Relaxed structures: Ag2N2C2SO

In Ag2N2C2SO, every Ag atom was replaced by Na, Cu or Au. Each began in the structure of Ag2N2C2SO, and the atoms and the lattice relaxed within its symmetry.

Ag2N2C2SO (Pm), relaxed in LDA (VASP):
{"group": "Pm", "cell": {"a": 3.481, "b": 6.183, "c": 5.744, "beta": 92.94}, "sites": [["Ag", "2c", 0.0022, 0.2458, 0.0148], ["C", "1a", 0.2691, 0, 0.6027], ["C", "1b", 0.7145, 0.5, 0.4086], ["N", "1a", 0.1395, 0, 0.7922], ["N", "1b", 0.8288, 0.5, 0.2136], ["O", "1b", 0.5977, 0.5, 0.5991], ["S", "1a", 0.4459, 0, 0.3542]]}

Ag2N2C2SO (Pm), relaxed in optPBE-vdW (VASP):
{"group": "Pm", "cell": {"a": 3.742, "b": 6.788, "c": 5.791, "beta": 91.56}, "sites": [["Ag", "2c", 0.0004, 0.2507, 0.9888], ["C", "1a", 0.7291, 0, 0.5904], ["C", "1b", 0.2556, 0.5, 0.3954], ["N", "1a", 0.8558, 0, 0.7858], ["N", "1b", 0.1164, 0.5, 0.2051], ["O", "1a", 0.602, 0, 0.3981], ["S", "1b", 0.4403, 0.5, 0.6476]]}

Ag2N2C2SO (Pm), relaxed in r2SCAN+D3(BJ) (our DFT code):
{"group": "Pm", "cell": {"a": 3.608, "b": 6.373, "c": 5.752, "beta": 95.76}, "sites": [["Ag", "2c", 0.9991, 0.2497, 0.0144], ["C", "1a", 0.2863, 0, 0.6124], ["C", "1b", 0.7036, 0.5, 0.4008], ["N", "1a", 0.1749, 0, 0.8004], ["N", "1b", 0.7667, 0.5, 0.199], ["O", "1b", 0.6295, 0.5, 0.5966], ["S", "1a", 0.4407, 0, 0.3621]]}

Na2N2C2SO (Pm), unstable to distortion according to a learned potential, relaxed in r2SCAN+D3(BJ) (our DFT code):
{"group": "Pm", "cell": {"a": 3.757, "b": 6.669, "c": 5.436, "beta": 104.49}, "sites": [["C", "1a", 0.7233, 0, 0.4491], ["C", "1b", 0.2277, 0.5, 0.5184], ["N", "1a", 0.8658, 0, 0.6683], ["N", "1b", 0.0536, 0.5, 0.3068], ["Na", "2c", 0.0408, 0.226, 0.0125], ["O", "1a", 0.581, 0, 0.219], ["S", "1b", 0.467, 0.5, 0.8134]]}

Au2N2C2SO (Pm), relaxed in LDA (VASP) (doubtful: it relaxed to a cell whose proportions differ from the given one's by over 8%):
{"group": "Pm", "cell": {"a": 3.281, "b": 5.902, "c": 6.634, "beta": 94.4}, "sites": [["Au", "2c", 0.9765, 0.2522, 0.9942], ["C", "1a", 0.8054, 0, 0.6122], ["C", "1b", 0.198, 0.5, 0.3729], ["N", "1a", 0.9019, 0, 0.7929], ["N", "1b", 0.057, 0.5, 0.1978], ["O", "1a", 0.7135, 0, 0.4373], ["S", "1b", 0.3712, 0.5, 0.5984]]}

Au2N2C2SO (Pm), relaxed in optPBE-vdW (VASP):
{"group": "Pm", "cell": {"a": 3.561, "b": 6.596, "c": 6.568, "beta": 95.01}, "sites": [["Au", "2c", 0.987, 0.2505, 0.9947], ["C", "1a", 0.7848, 0, 0.6296], ["C", "1b", 0.2104, 0.5, 0.3551], ["N", "1a", 0.9064, 0, 0.8105], ["N", "1b", 0.073, 0.5, 0.177], ["O", "1a", 0.6691, 0, 0.455], ["S", "1b", 0.3823, 0.5, 0.5834]]}

Au2N2C2SO (Pm), relaxed in r2SCAN+D3(BJ) (our DFT code):
{"group": "Pm", "cell": {"a": 3.427, "b": 6.247, "c": 6.596, "beta": 95.27}, "sites": [["Au", "2c", 0.9794, 0.2515, 0.9943], ["C", "1a", 0.7981, 0, 0.6192], ["C", "1b", 0.2022, 0.5, 0.3649], ["N", "1a", 0.9038, 0, 0.8003], ["N", "1b", 0.0619, 0.5, 0.1892], ["O", "1a", 0.6985, 0, 0.4452], ["S", "1b", 0.3767, 0.5, 0.5925]]}

Au2N2C2SO (Pm), held on the lattice of Ag2N2C2SO, relaxed in rVV10 (our DFT code) (doubtful):
{"group": "Pm", "cell": {"a": 3.625, "b": 6.674, "c": 5.755, "beta": 90.84}, "sites": [["Au", "2c", 0.9941, 0.2514, 0.0051], ["C", "1a", 0.2821, 0, 0.6324], ["C", "1b", 0.7065, 0.5, 0.3848], ["N", "1a", 0.1264, 0, 0.82], ["N", "1b", 0.8619, 0.5, 0.1969], ["O", "1b", 0.5563, 0.5, 0.5654], ["S", "1a", 0.4786, 0, 0.3902]]}

Au2N2C2SO (Pm), held on the lattice of Ag2N2C2SO, relaxed in r2SCAN+D3(BJ) (our DFT code):
{"group": "Pm", "cell": {"a": 3.612, "b": 6.348, "c": 5.767, "beta": 96.42}, "sites": [["Au", "2c", 0.9909, 0.2506, 0.0049], ["C", "1a", 0.2841, 0, 0.6399], ["C", "1b", 0.7103, 0.5, 0.3779], ["N", "1a", 0.1452, 0, 0.8218], ["N", "1b", 0.8405, 0.5, 0.1926], ["O", "1b", 0.5806, 0.5, 0.5546], ["S", "1a", 0.4573, 0, 0.4035]]}

Au2N2C2SO (Pm), held on the lattice of Ag2N2C2SO, relaxed in rev-vdW-DF2 (CP2K):
{"group": "Pm", "cell": {"a": 3.662, "b": 6.928, "c": 5.545, "beta": 95.2}, "sites": [["Au", "2c", 0.0002, 0.2485, 0.993], ["C", "1a", 0.6894, 0, 0.6107], ["C", "1b", 0.2923, 0.5, 0.3729], ["N", "1a", 0.8778, 0, 0.8071], ["N", "1b", 0.1177, 0.5, 0.1715], ["O", "1a", 0.51, 0, 0.421], ["S", "1b", 0.5124, 0.5, 0.6308]]}
